Relaxed structures from a DFT study of Zr on Ba's site in BaTiO3 (P4mm)

They can include metastable forms and reference structures, such as a clean host or a free molecule. Learned potentials proposed many of the starting structures, and made any amorphous part.

A periodic cell (Ba11O36Ti12Zr, charge +2), relaxed in r2SCAN:
60
Lattice="-3.972 -7.944 -4.1134 3.972 -7.944 4.1134 -7.944 3.972 4.1134" pbc="T T T"
Ti -5.858 -6.019 -2.164
O -7.979 -5.935 -2.003
O -3.957 -5.937 -1.966
O -1.956 -3.939 -2.012
O -3.957 -9.937 -1.899
O -5.956 -7.922 -1.929
O -1.973 -7.937 -1.939
Ba -3.977 -7.937 0
Ba -7.955 -3.985 -0.033
Ba -3.966 -3.969 -0.015
O -1.911 -13.992 0.124
O -1.979 -9.931 0.14
O -5.957 -5.961 0.123
O -1.977 -5.961 0.117
O -10.125 -5.805 0.115
O -5.966 -1.977 0.105
O -1.762 -1.793 0.105
O -5.999 -9.95 0.164
Ti -2.034 -5.979 1.947
Ti -10.016 -5.875 1.948
Ti -6.021 -5.935 1.944
Ti -9.955 -2.056 1.946
Ti -5.978 -2.007 1.933
Ti -1.936 -1.936 1.937
Ti -1.998 -9.96 1.964
Ti -5.925 -9.879 1.983
O -3.941 -1.958 2.04
O -1.97 -11.903 2.102
O -4.011 -9.968 2.12
O 0.036 -9.901 2.125
O -9.897 -7.967 2.089
O -6.013 -7.984 2.129
O -1.99 -7.944 2.121
O -3.964 -5.969 2.098
O 0.051 -5.997 2.112
O -7.958 -5.949 2.063
O -5.958 -3.968 2.086
O -1.957 -3.944 2.06
O -7.938 -1.988 2.09
O -5.989 0.031 2.119
O -7.945 -10.147 2.294
Ba -3.96 -3.956 3.96
Ba -7.971 -7.964 4.08
Ba 0.028 -7.954 4.085
Ba -3.977 -7.944 4.085
Ba -7.949 -3.968 4.091
Ba 0.004 -3.982 4.088
Ba -7.961 -0.001 4.086
Ba -3.986 0.006 4.08
O -6.022 -10.012 4.242
O -5.961 -5.942 4.217
O -1.989 -5.934 4.228
O -5.915 -2.007 4.243
Ti -6.028 -6.038 6.039
Ti -1.903 -6.025 6.051
Ti -6.021 -1.919 6.073
O -3.98 -5.802 6.286
O -5.775 -3.986 6.336
O -2.181 -3.994 6.362
Zr -3.997 -4.067 7.398

A periodic cell (Ba11O36Ti12Zr, charge +2), relaxed in r2SCAN:
60
Lattice="-3.972 -7.944 -4.1134 3.972 -7.944 4.1134 -7.944 3.972 4.1134" pbc="T T T"
Ti -2.1 -9.863 -2.16
Ti -5.89 -6.057 -2.149
O -1.981 -11.942 -1.987
O -1.981 -7.933 -1.973
O -1.986 -3.927 -1.986
O -3.952 -9.922 -1.898
O -3.975 -5.938 -1.937
O -5.98 -7.905 -1.847
Ba -0.07 -11.949 -0.03
Ba -4.001 -7.958 0.025
Ba -0.043 -7.942 -0.008
Ba -7.987 -3.99 -0.032
Ba -4.005 -3.973 0.008
Ba -0.065 -3.953 -0.026
O -1.842 -14.14 0.124
O -1.998 -5.966 0.117
O -10.052 -5.916 0.131
O -5.978 -5.941 0.132
O -5.993 -1.986 0.103
O -1.724 -1.649 0.115
O -6.012 -9.985 0.179
O -1.995 -9.919 0.155
Ti -2.066 -6 1.949
Ti -6.043 -1.996 1.941
Ti -2.023 -9.991 1.977
Ti -5.956 -9.893 2
Ti -6.061 -5.936 1.958
O -1.969 -3.888 2.03
Ti -10.007 -2.061 1.959
O -3.927 -1.937 2.029
Ti -1.985 -1.942 1.954
O -4.024 -13.863 2.087
O -1.986 -11.91 2.08
O -4.031 -9.982 2.136
O 0.008 -9.904 2.14
O -6.029 -7.987 2.126
O -2.012 -7.916 2.133
O -3.971 -5.956 2.104
O 0.022 -5.974 2.127
O -7.952 -5.949 2.095
O -5.981 -3.95 2.107
O -7.948 -1.979 2.096
O -6.022 0.049 2.104
Ba -3.981 -3.949 3.951
Ba -0.027 -7.951 4.095
Ba -3.989 -7.944 4.087
Ba -0.017 -3.977 4.092
Ba -4.008 0.013 4.089
O -5.987 -5.968 4.203
O -2.025 -5.888 4.249
O -5.956 -1.968 4.21
O -6.031 -9.948 4.258
Ti -6.061 -6.044 6.023
Ti -6.063 -1.903 6.039
Ti -1.944 -5.998 6.078
O -5.84 -3.969 6.238
O -4.034 -5.785 6.303
O -4.025 -2.18 6.371
O -2.253 -3.987 6.453
Zr -4.172 -4.026 7.415

A periodic cell (Ba25O78Ti26Zr, charge +2), relaxed in r2SCAN:
130
Lattice="11.9159 3.972 0 0 11.9159 -4.1134 3.972 0 12.3402" pbc="T T T"
Ti 5.936 9.934 -2.149
Ti 1.907 10.031 -2.142
Ti 9.921 10.004 -2.149
O 8.002 13.907 -2.059
Ti 9.987 14 -2.149
O 0.018 5.948 -1.996
O 1.984 7.938 -2.038
O 5.973 7.928 -1.993
O 3.969 9.93 -2.046
O 7.978 9.912 -2
O 5.983 11.909 -2
O 9.959 11.916 -2.047
O 2 11.921 -1.907
O 11.928 13.892 -1.878
Ba 3.969 3.965 -0.001
Ba 7.959 3.972 -0.005
Ba 7.958 7.938 -0.019
Ba 11.921 7.926 -0.007
Ba 3.968 7.954 -0.029
Ba 3.986 11.913 -0.028
Ba 7.962 11.925 -0.04
Ba 11.918 11.913 0.002
O 1.897 1.871 0.137
O 5.964 1.981 0.108
O 10.055 5.815 0.13
O 1.992 5.959 0.105
O 5.963 5.952 0.107
O 1.998 9.923 0.126
O 5.969 9.92 0.101
O 9.941 9.937 0.104
O 9.929 13.901 0.136
Ti 5.95 1.986 1.948
Ti 1.999 5.932 1.945
Ti 5.987 5.95 1.945
Ti 5.976 9.905 1.937
Ti 9.94 9.907 1.942
Ti 1.934 1.947 1.959
Ti 9.993 5.911 1.952
Ti 1.989 9.9 1.953
Ti 9.936 13.889 1.961
O 3.986 1.976 2.089
O 1.991 3.965 2.089
O 5.972 3.966 2.106
O 7.959 5.949 2.083
O 3.977 5.955 2.106
O 1.992 7.946 2.116
O 5.973 7.941 2.105
O 9.944 7.936 2.078
O 3.989 9.924 2.101
O 7.954 9.924 2.102
O 11.921 9.926 2.112
O 5.977 11.922 2.088
O 9.931 11.92 2.118
O 11.922 13.905 2.125
O 9.94 3.983 2.215
O 11.927 5.97 2.184
Ba 3.984 11.908 3.974
Ba 3.98 3.954 4.067
Ba 7.951 3.972 4.094
Ba 11.919 3.983 4.143
Ba 3.987 7.918 4.068
Ba 7.979 7.921 4.067
Ba 11.921 7.945 4.095
Ba 7.97 11.904 4.069
Ba 11.914 11.888 4.069
O 1.995 2 4.249
O 5.982 1.989 4.22
O 5.969 5.965 4.247
O 5.964 9.944 4.237
O 13.916 13.909 4.239
O 9.934 5.973 4.264
O 9.928 9.927 4.256
O 13.915 9.931 4.256
O 9.938 13.898 4.267
Ti 5.973 1.958 6.052
Ti 5.973 5.903 6.08
Ti 13.906 5.932 6.073
Ti 9.933 5.954 6.092
Ti 6.04 9.862 6.06
Ti 9.994 9.924 6.093
Ti 13.942 9.868 6.088
Ti 13.845 13.826 6.057
Ti 9.925 13.891 6.096
O 3.989 2.002 6.214
O 7.942 1.998 6.242
O 5.965 3.989 6.23
O 9.933 3.986 6.246
O 13.907 3.983 6.222
O 3.977 5.967 6.24
O 7.937 5.984 6.242
O 11.927 5.979 6.249
O 13.91 7.967 6.243
O 11.92 9.953 6.236
O 9.95 11.932 6.244
O 5.93 7.993 6.255
O 9.923 7.972 6.251
O 7.906 9.98 6.257
O 3.974 10.091 6.298
O 13.94 11.965 6.261
O 11.958 13.937 6.254
O 5.766 11.894 6.364
Zr 3.958 11.833 7.407
Ba 3.981 3.979 8.207
Ba 7.951 3.978 8.202
Ba 11.904 3.979 8.199
Ba 11.909 7.946 8.219
Ba 3.976 7.964 8.213
Ba 7.944 7.952 8.221
Ba 7.934 11.914 8.229
Ba 11.92 11.921 8.231
O 9.947 9.935 8.349
O 5.937 1.951 8.38
O 5.963 5.948 8.359
O 13.945 5.934 8.367
O 9.928 5.96 8.368
O 13.911 9.921 8.351
O 5.75 10.114 8.361
O 14.147 14.122 8.354
Ti 6.007 2.039 10.205
Ti 5.919 6.035 10.196
Ti 9.87 5.954 10.208
Ti 13.85 6.018 10.197
O 7.952 5.937 10.348
O 7.919 1.934 10.357
O 5.922 3.903 10.362
O 9.919 3.954 10.356
O 14.095 3.952 10.449
O 11.97 5.904 10.356
O 13.96 7.884 10.361
O 3.981 1.763 10.505

A periodic cell (Ba25O78Ti26Zr, charge +2), relaxed in r2SCAN:
130
Lattice="11.9159 3.972 0 0 11.9159 -4.1134 3.972 0 12.3402" pbc="T T T"
Ti 5.912 9.934 -2.152
Ti 9.906 10.01 -2.161
Ti 1.893 10.02 -2.148
O 9.956 11.931 -2.067
O 8.016 13.915 -2.07
Ti 9.969 14.003 -2.148
O 1.981 7.927 -2.022
O 5.967 7.928 -1.998
O 3.983 9.931 -2.027
O 7.978 9.919 -2.004
O 11.925 9.92 -1.999
O 5.982 11.916 -2.001
O 2 11.92 -1.933
O 11.933 13.892 -1.891
Ba 3.956 3.965 -0.006
Ba 7.94 3.974 -0.014
Ba 3.959 7.948 -0.031
Ba 7.944 7.941 -0.022
Ba 11.912 7.928 -0.012
Ba 3.974 11.915 -0.029
Ba 7.955 11.929 -0.044
Ba 11.912 11.91 -0.004
O 1.894 1.907 0.139
O 5.956 1.982 0.107
O 10.121 5.723 0.125
O 1.987 5.952 0.107
O 5.952 5.956 0.107
O 1.994 9.925 0.126
O 5.968 9.919 0.101
O 9.932 9.944 0.1
O 9.927 13.898 0.13
Ti 5.924 1.984 1.946
Ti 1.99 5.925 1.945
Ti 5.973 5.95 1.943
Ti 5.969 9.91 1.936
Ti 9.932 9.901 1.937
Ti 1.914 1.947 1.958
Ti 9.981 5.894 1.955
Ti 1.984 9.89 1.952
Ti 9.93 13.885 1.958
O 3.992 1.981 2.089
O 1.988 3.972 2.099
O 5.972 3.973 2.104
O 7.973 5.949 2.062
O 3.975 5.959 2.107
O 1.986 7.95 2.111
O 5.97 7.943 2.108
O 9.942 7.93 2.053
O 3.984 9.926 2.097
O 7.947 9.924 2.103
O 11.914 9.927 2.108
O 5.969 11.923 2.083
O 9.924 11.923 2.115
O 11.914 13.907 2.122
O 9.942 3.986 2.247
O 11.93 5.973 2.196
Ba 3.977 11.912 3.972
Ba 3.975 3.957 4.071
Ba 7.939 3.972 4.096
Ba 11.92 3.98 4.144
Ba 3.986 7.921 4.067
Ba 7.967 7.927 4.065
Ba 11.911 7.946 4.096
Ba 7.961 11.904 4.065
Ba 11.902 11.887 4.065
O 1.992 1.999 4.244
O 5.976 1.993 4.217
O 5.967 5.966 4.243
O 9.919 9.923 4.248
O 13.906 9.939 4.249
O 13.911 13.898 4.226
O 9.924 5.98 4.258
O 5.945 9.961 4.25
O 9.929 13.9 4.259
Ti 13.838 13.823 6.041
Ti 5.966 1.961 6.05
Ti 5.966 5.911 6.079
Ti 13.899 5.929 6.07
Ti 9.925 5.952 6.087
Ti 6.018 9.876 6.076
Ti 9.979 9.926 6.087
Ti 13.932 9.87 6.083
Ti 9.916 13.892 6.089
O 3.982 2.006 6.213
O 7.935 1.999 6.237
O 5.956 3.992 6.231
O 9.924 3.99 6.239
O 13.901 3.99 6.223
O 3.967 5.972 6.232
O 7.928 5.988 6.241
O 11.916 5.983 6.241
O 5.915 7.995 6.242
O 9.907 7.976 6.248
O 13.899 7.975 6.233
O 7.89 9.99 6.245
O 11.906 9.956 6.228
O 9.938 11.933 6.236
O 11.947 13.934 6.248
O 3.946 10.103 6.315
O 13.929 11.97 6.262
O 5.726 11.902 6.412
Zr 3.857 11.876 7.409
Ba 3.977 3.982 8.202
Ba 7.938 3.974 8.2
Ba 11.896 3.979 8.194
Ba 3.965 7.971 8.21
Ba 7.928 7.96 8.217
Ba 11.89 7.957 8.209
Ba 7.915 11.911 8.228
Ba 11.901 11.918 8.225
O 13.924 5.956 8.347
O 9.934 9.942 8.345
O 13.903 9.922 8.343
O 5.931 1.94 8.382
O 5.952 5.953 8.355
O 9.921 5.959 8.363
O 5.815 10.032 8.365
O 14.157 14.19 8.35
Ti 5.993 2.032 10.208
Ti 5.906 6.032 10.194
Ti 9.854 5.957 10.2
Ti 13.83 6.031 10.173
O 7.945 5.933 10.343
O 7.908 1.928 10.356
O 5.913 3.9 10.355
O 9.91 3.955 10.352
O 14.06 3.961 10.389
O 11.961 5.915 10.358
O 13.944 7.892 10.364
O 3.957 1.782 10.476

A periodic cell (Ba11O36Ti12Zr, charge +2), relaxed in HSE06:
60
Lattice="-3.972 -7.944 -4.1134 3.972 -7.944 4.1134 -7.944 3.972 4.1134" pbc="T T T"
Ti -2.121 -9.84 -2.18
Ti -5.838 -6.067 -2.171
O -1.938 -11.946 -2.008
O -1.958 -7.933 -1.953
O -8.001 -5.926 -1.999
O -3.958 -5.935 -1.959
O -1.96 -3.93 -1.993
O -3.925 -9.922 -1.869
O -5.955 -7.898 -1.879
Ba -7.974 -3.992 -0.052
Ba -3.984 -7.941 0.006
Ba -3.989 -3.987 -0.018
O -1.971 -5.962 0.134
O -10.098 -5.868 0.147
O -5.975 -1.98 0.134
O -1.7 -1.71 0.134
O -1.911 -14.026 0.156
O -6.006 -9.972 0.197
O -1.967 -9.93 0.168
O -5.953 -5.947 0.157
Ti -2.002 -10.002 1.948
Ti -2.054 -6.018 1.936
Ti -6.075 -5.921 1.946
Ti -9.963 -2.063 1.936
Ti -6.023 -2.003 1.921
Ti -1.975 -1.96 1.92
Ti -5.932 -9.879 1.975
O -1.935 -3.882 2.034
O -3.896 -1.942 2.018
O -1.968 -11.881 2.102
O -4.012 -9.977 2.121
O 0.042 -9.906 2.136
O -6.008 -8.002 2.125
O -1.981 -7.921 2.126
O -3.907 -5.953 2.108
O 0.087 -5.984 2.109
O -7.913 -5.942 2.078
O -5.945 -3.956 2.101
O -7.922 -1.987 2.106
O -5.99 0.037 2.102
O -7.951 -10.156 2.314
Ba -3.957 -3.952 3.935
Ba -7.98 -7.988 4.066
Ba 0.02 -7.954 4.061
Ba -3.973 -7.944 4.065
Ba -7.96 -3.961 4.096
Ba 0.008 -3.991 4.067
Ba -7.973 0.005 4.069
Ba -3.991 0.015 4.064
O -5.972 -5.968 4.21
O -1.977 -5.909 4.24
O -5.899 -1.986 4.236
O -5.975 -9.959 4.285
Ti -6.044 -6.058 5.998
Ti -1.896 -6.021 6.035
Ti -6.022 -1.899 6.035
O -4.002 -5.817 6.266
O -5.795 -3.993 6.279
O -2.205 -4.01 6.41
Zr -4.075 -4.099 7.351

A periodic cell (Ba11O36Ti12Zr, charge +1, net moment 1 μB), relaxed in HSE06:
60
Lattice="-3.972 -7.944 -4.1134 3.972 -7.944 4.1134 -7.944 3.972 4.1134" pbc="T T T"
Ti -5.884 -6.01 -2.133
O -1.949 -11.971 -1.953
O -1.943 -7.958 -1.999
O -1.935 -3.916 -1.985
O -3.914 -9.961 -1.929
O -3.855 -5.921 -1.907
O -5.962 -8.03 -1.813
Ba -3.973 -7.946 -0.01
Ba -7.99 -3.969 -0.03
Ba -3.979 -3.941 -0.015
Ba -0.05 -3.93 -0.045
O -1.97 -9.912 0.145
O -1.943 -5.982 0.112
O -5.971 -5.937 0.114
O -5.96 -1.99 0.116
O -1.769 -1.663 0.104
O -5.965 -10.038 0.195
O -9.967 -5.986 0.16
Ti -1.986 -9.964 1.937
Ti -10.03 -5.882 1.934
Ti -6.052 -5.916 1.923
Ti -2.054 -5.947 1.907
Ti -10.017 -2.054 1.935
Ti -6.04 -1.972 1.919
Ti -1.977 -1.857 1.919
Ti -5.92 -9.894 1.976
O -1.946 -4.008 2.031
O -3.905 -1.978 2.033
O -1.952 -11.859 2.06
O -4.007 -9.99 2.123
O 0.053 -9.899 2.117
O -5.995 -8.008 2.087
O -1.981 -7.945 2.133
O -7.897 -5.968 2.103
O -3.942 -5.975 2.065
O 0.068 -5.989 2.14
O -5.946 -3.987 2.096
O -7.878 -1.992 2.093
O -6.002 0.039 2.088
O -6.222 -11.924 2.383
Ba -3.961 -3.951 3.921
Ba -3.963 -7.943 4.046
Ba -7.972 -7.993 4.067
Ba -0.018 -7.931 4.065
Ba -7.956 -3.969 4.079
Ba -0.003 -3.98 4.066
Ba -3.989 0 4.067
O 2.295 -6.367 4.217
O -5.94 -5.992 4.204
O -5.944 -1.948 4.21
O -5.995 -9.92 4.258
O -2.037 -5.878 4.283
Ti -6.02 -6.055 5.995
Ti -6.044 -1.889 6.01
Ti -1.942 -5.981 6.076
O -0.088 -5.91 6.193
O -5.822 -3.97 6.166
O -3.994 -2.155 6.304
O -4.03 -5.775 6.356
Zr -4.223 -3.935 7.372

A periodic cell (Ba11O36Ti12Zr, charge +2), relaxed in DD-RSH-CAM:
60
Lattice="-3.972 -7.944 -4.1134 3.972 -7.944 4.1134 -7.944 3.972 4.1134" pbc="T T T"
Ti -2.124 -9.839 -2.186
Ti -5.833 -6.074 -2.175
O -1.94 -11.95 -2.009
O -1.96 -7.934 -1.958
O -8.007 -5.926 -2.004
O -3.957 -5.939 -1.955
O -1.966 -3.928 -2.001
O -3.921 -9.919 -1.885
O -5.949 -7.896 -1.88
Ba -3.982 -7.943 0.012
Ba -7.973 -3.993 -0.05
Ba -3.992 -3.994 -0.019
O -1.973 -5.966 0.136
O -5.971 -1.981 0.142
O -1.723 -1.72 0.127
O -1.899 -14.032 0.161
O -6.001 -9.971 0.218
O -1.974 -9.929 0.176
O -5.955 -5.951 0.169
O -10.072 -5.89 0.153
Ti -2.001 -10.009 1.946
Ti -2.058 -6.026 1.927
Ti -6.079 -5.92 1.949
Ti -9.965 -2.066 1.931
Ti -6.028 -1.999 1.918
Ti -1.975 -1.961 1.902
Ti -5.924 -9.876 1.983
O -1.937 -3.872 2.032
O -3.888 -1.944 2.019
O -1.967 -11.878 2.1
O -4.01 -9.977 2.13
O 0.042 -9.906 2.13
O -6.007 -8.005 2.13
O -1.976 -7.915 2.127
O 0.086 -5.982 2.111
O -7.904 -5.944 2.081
O -3.899 -5.948 2.11
O -5.944 -3.955 2.1
O -7.92 -1.989 2.1
O -5.993 0.037 2.1
O -7.955 -10.155 2.304
Ba -3.948 -3.945 3.921
Ba -7.982 -7.981 4.068
Ba 0.021 -7.952 4.067
Ba -3.972 -7.944 4.063
Ba -7.964 -3.964 4.088
Ba 0.007 -3.982 4.061
Ba -7.985 0.004 4.066
Ba -3.983 0.014 4.053
O -5.964 -5.963 4.22
O -5.904 -1.982 4.244
O -5.981 -9.96 4.287
O -1.981 -5.908 4.257
Ti -6.045 -6.061 5.998
Ti -1.896 -6.021 6.04
Ti -6.03 -1.896 6.032
O -4.007 -5.806 6.283
O -5.79 -3.991 6.28
O -2.215 -4.014 6.416
Zr -4.08 -4.082 7.333

A periodic cell (Ba11O36Ti12Zr, charge +1, net moment 1 μB), relaxed in DD-RSH-CAM:
60
Lattice="-3.972 -7.944 -4.1134 3.972 -7.944 4.1134 -7.944 3.972 4.1134" pbc="T T T"
Ti -5.841 -6.03 -2.179
O -1.958 -7.938 -1.979
O -8.007 -5.903 -2.005
O -3.949 -5.921 -1.966
O -1.965 -3.911 -1.97
O -3.85 -9.976 -1.873
O -5.992 -7.818 -1.885
Ba -7.965 -3.979 -0.052
Ba -3.979 -7.945 -0.023
Ba -3.982 -3.978 -0.018
O -1.926 -13.995 0.144
O -1.988 -5.993 0.134
O -10.067 -5.896 0.129
O -5.997 -1.984 0.122
O -1.588 -1.601 0.071
O -6.022 -9.991 0.177
O -1.947 -9.927 0.182
O -5.952 -5.936 0.161
Ti -10.02 -5.884 1.916
Ti -6.045 -5.924 1.935
Ti -2.048 -5.95 1.923
Ti -9.934 -2.072 1.928
Ti -5.952 -1.997 1.908
Ti -1.995 -9.955 1.955
Ti -5.94 -9.895 1.966
O -1.96 -4.041 2.039
O -4.045 -1.957 2.029
Ti -1.914 -1.915 1.952
O -1.966 -11.873 2.111
O -4.035 -9.987 2.098
O -9.867 -7.992 2.096
O -6.023 -8.023 2.103
O -1.993 -7.969 2.133
O -7.916 -5.959 2.075
O -3.957 -5.987 2.104
O 0.074 -6.004 2.097
O -5.969 -3.976 2.095
O -7.959 -1.98 2.116
O -6.007 0.051 2.094
O 0.049 -9.903 2.159
Ba -3.97 -3.967 3.923
Ba -7.975 -7.99 4.062
Ba -3.97 -7.948 4.06
Ba 0.029 -7.94 4.065
Ba -7.955 -3.958 4.073
Ba 0.024 -3.995 4.069
Ba -7.97 0.007 4.059
Ba -3.988 0.021 4.052
O -5.985 -5.979 4.23
O -1.974 -5.918 4.25
O -5.914 -1.979 4.248
O -5.964 -9.937 4.278
Ti -6.046 -6.056 6.017
Ti -1.9 -6.014 6.035
Ti -6.019 -1.908 6.034
O -3.99 -5.808 6.219
O -5.8 -3.979 6.236
O -2.214 -4.009 6.415
O -3.99 -2.221 6.423
Zr -4.115 -4.134 7.335

A periodic cell (Ba11O36Ti12Zr, charge +1, net moment 1 μB), relaxed in HSE06:
60
Lattice="-3.972 -7.944 -4.1134 3.972 -7.944 4.1134 -7.944 3.972 4.1134" pbc="T T T"
Ti -5.837 -6.034 -2.174
O -1.958 -7.938 -1.973
O -8.009 -5.904 -2.003
O -3.953 -5.918 -1.959
O -1.963 -3.911 -1.972
O -3.863 -9.971 -1.86
O -5.988 -7.832 -1.87
Ba -3.974 -7.939 -0.02
Ba -7.967 -3.977 -0.046
Ba -3.977 -3.972 -0.016
O -1.908 -14.018 0.132
O -1.983 -5.986 0.128
O -10.079 -5.886 0.123
O -5.954 -5.933 0.148
O -5.996 -1.985 0.118
O -1.596 -1.605 0.083
O -6.022 -9.991 0.16
O -1.943 -9.929 0.163
Ti -1.994 -9.955 1.948
Ti -10.025 -5.887 1.922
Ti -6.044 -5.923 1.934
Ti -2.046 -5.947 1.927
Ti -9.93 -2.072 1.929
Ti -5.946 -1.993 1.914
Ti -5.939 -9.896 1.961
O -1.962 -4.028 2.039
O -4.038 -1.956 2.028
Ti -1.912 -1.912 1.959
O -1.968 -11.875 2.106
O -4.034 -9.989 2.095
O -9.868 -7.99 2.104
O -6.023 -8.024 2.098
O -1.993 -7.976 2.135
O -7.915 -5.961 2.074
O -3.953 -5.989 2.108
O 0.073 -6.005 2.102
O -5.971 -3.977 2.098
O -7.97 -1.979 2.118
O -6.011 0.046 2.096
O 0.048 -9.903 2.154
Ba -3.969 -3.965 3.922
Ba -7.971 -7.996 4.07
Ba -3.969 -7.952 4.061
Ba 0.035 -7.946 4.072
Ba -7.957 -3.954 4.078
Ba 0.024 -3.996 4.072
Ba -7.97 0.014 4.07
Ba -3.993 0.022 4.056
O -5.983 -5.98 4.211
O -1.978 -5.916 4.24
O -5.913 -1.981 4.235
O -5.97 -9.941 4.267
Ti -6.044 -6.056 6.004
Ti -1.902 -6.013 6.036
Ti -6.02 -1.909 6.032
O -3.995 -5.804 6.226
O -5.798 -3.983 6.238
O -2.215 -4.01 6.417
O -3.99 -2.221 6.417
Zr -4.114 -4.124 7.351

A periodic cell (Ba11O36Ti12Zr, charge +1, net moment 1 μB), relaxed in DD-RSH-CAM:
60
Lattice="-3.972 -7.944 -4.1134 3.972 -7.944 4.1134 -7.944 3.972 4.1134" pbc="T T T"
Ti -5.875 -6.011 -2.129
O -1.955 -11.974 -1.956
O -1.942 -7.957 -1.995
O -1.929 -3.909 -1.998
O -3.917 -9.961 -1.926
O -3.837 -5.91 -1.909
O -5.96 -8.037 -1.813
Ba -3.971 -7.933 -0.008
Ba -7.987 -3.979 -0.05
Ba -3.981 -3.955 -0.015
Ba -0.049 -3.928 -0.045
O -1.973 -9.911 0.148
O -1.932 -5.981 0.12
O -5.969 -5.938 0.121
O -5.961 -1.983 0.131
O -1.783 -1.682 0.115
O -5.96 -10.038 0.211
O -9.972 -5.984 0.169
Ti -1.987 -9.964 1.931
Ti -10.033 -5.88 1.935
Ti -6.048 -5.915 1.919
Ti -2.054 -5.946 1.899
Ti -10.006 -2.056 1.934
Ti -6.041 -1.975 1.922
Ti -1.978 -1.857 1.916
Ti -5.918 -9.89 1.98
O -1.941 -4.01 2.036
O -3.902 -1.983 2.031
O -1.945 -11.851 2.064
O -4.008 -9.984 2.123
O 0.055 -9.9 2.11
O -6.002 -8.009 2.091
O -1.977 -7.947 2.129
O -7.895 -5.966 2.097
O -3.937 -5.973 2.067
O 0.069 -5.99 2.143
O -5.953 -3.985 2.09
O -7.882 -1.992 2.086
O -6.009 0.038 2.09
O -6.233 -11.92 2.374
Ba -3.956 -3.951 3.911
Ba -3.964 -7.942 4.031
Ba -7.976 -7.995 4.06
Ba -0.014 -7.931 4.067
Ba -7.957 -3.967 4.075
Ba -0.006 -3.979 4.069
Ba -3.988 0.004 4.06
O 2.312 -6.382 4.21
O -5.943 -5.988 4.206
O -5.947 -1.95 4.222
O -5.989 -9.923 4.262
O -2.043 -5.886 4.299
Ti -6.015 -6.054 5.993
Ti -6.047 -1.891 6.016
Ti -1.946 -5.982 6.083
O -0.106 -5.907 6.196
O -5.827 -3.97 6.165
O -3.997 -2.157 6.298
O -4.037 -5.769 6.354
Zr -4.229 -3.925 7.364

A periodic cell (Ba11O36Ti12Zr, charge +2), relaxed in DD-RSH-CAM:
60
Lattice="-3.972 -7.944 -4.1134 3.972 -7.944 4.1134 -7.944 3.972 4.1134" pbc="T T T"
Ti -2.108 -9.855 -2.181
Ti -5.841 -5.957 -2.172
O -1.953 -11.956 -1.993
O -1.952 -7.943 -1.967
O -1.959 -3.918 -1.99
O -3.922 -9.942 -1.907
O -5.946 -7.947 -1.852
O -3.935 -5.952 -1.935
Ba -3.972 -7.926 0.011
Ba -7.971 -3.999 -0.05
Ba -4.001 -3.962 -0.021
O -1.962 -5.976 0.131
O -5.967 -2.003 0.137
O -1.735 -1.676 0.12
O -1.838 -14.108 0.16
O -5.979 -9.992 0.218
O -1.975 -9.94 0.179
O -5.953 -5.959 0.173
O -10.02 -5.93 0.162
Ti -6.054 -5.939 1.948
Ti -2.045 -5.868 1.917
Ti -9.994 -2.08 1.933
Ti -6.054 -2.011 1.921
Ti -1.971 -1.811 1.913
Ti -5.916 -9.888 1.984
Ti -1.992 -9.872 1.955
O -1.936 -4.007 2.034
O -3.853 -1.956 2.023
O -1.964 -12.025 2.074
O -4.012 -10.005 2.136
O 0.031 -9.928 2.131
O -5.991 -8.002 2.128
O -1.989 -8.03 2.125
O -7.894 -5.951 2.099
O -3.91 -5.971 2.103
O 0.071 -6.002 2.115
O -5.941 -3.952 2.105
O -7.911 -1.991 2.092
O -5.999 0.037 2.098
O -4.032 1.996 2.096
Ba -3.952 -3.939 3.923
Ba -7.981 -7.968 4.058
Ba -3.971 -7.939 4.065
Ba -0.005 -7.932 4.067
Ba -7.956 -3.96 4.078
Ba 0.011 -3.966 4.074
Ba -7.983 0.034 4.061
Ba -3.983 0.009 4.067
O -5.958 -5.967 4.233
O -5.924 -1.968 4.232
O -5.999 -9.954 4.287
O -1.999 -5.91 4.278
Ti -6.039 -6.059 6.01
Ti -6.039 -1.895 6.019
Ti -1.908 -6.02 6.058
O -5.813 -3.97 6.248
O -4.018 -5.787 6.309
O -2.228 -3.997 6.443
O -3.993 -2.191 6.384
Zr -4.129 -4.025 7.337
